Crystal record: Ti6MnCo (I4/mmm)

The starting structure is a calculated one from the Alexandria database (agm005820890).

VASP relaxed the cell in r2SCAN, with PBE PAW potentials (Ti_sv, Mn_pv, Co), a 500 eV cutoff, Gaussian smearing of 0.1 eV. That geometry also served for LDA (VASP). A copy was also relaxed with PBEsol (Quantum ESPRESSO) and the machine-learned potential SevenNet-0.

Computing times, on virtual CPUs of a shared Intel Xeon server
Method | k-points | One run
r2SCAN (VASP) | 10×10×10 | not given
r2SCAN (GPAW) | 10×10×10 | 24 min on 8 CPUs
PBEsol (Quantum ESPRESSO) | 10×10×10 | not given
LDA (VASP) | 10×10×10 | not given
rMS-RPBEl (VASP) | 10×10×10 | not given
SevenNet-0 | n/a | under 1 s on 1 CPU
One run is the wall time to compute the 8-atom cell from scratch, at fixed geometry with those k-points, plus any analysis of its bands, orbitals and charges, which differs between methods.

The properties listed below are for a state with no moment on Co or Mn. The formation energy's elemental references include antiferromagnetic fcc Mn. The density of states is a broadened average over interpolated bands, and can be 20% or more from the value at the Fermi level itself.

Property | Method and value
Formation energy (eV/atom) | r2SCAN gives −0.087, PBEsol gives −0.168, SevenNet-0 gives −0.207
Volume per atom (Å³) | r2SCAN gives 15.03, PBEsol gives 14.51, SevenNet-0 gives 15.61
Bulk modulus (GPa) | SevenNet-0 gives 112
Density of states at E_F (states/eV per atom) | r2SCAN gives 1.11, PBEsol gives 1.19, LDA gives 1.29

It has no band gap in r2SCAN, and the states at the Fermi level are mainly Ti d.

At 0 K, SevenNet-0 finds no imaginary vibration in a supercell of 32 atoms.

data_Ti6MnCo
_symmetry_space_group_name_H-M 'I4/mmm'
_symmetry_Int_Tables_number 139
_cell_length_a 4.214
_cell_length_b 4.214
_cell_length_c 13.541
_cell_angle_alpha 90
_cell_angle_beta 90
_cell_angle_gamma 90
loop_
_atom_site_label
_atom_site_fract_x
_atom_site_fract_y
_atom_site_fract_z
Ti1 0 0 0.247
Ti2 0 0.5 0.1081
Mn1 0 0 0
Co1 0 0 0.5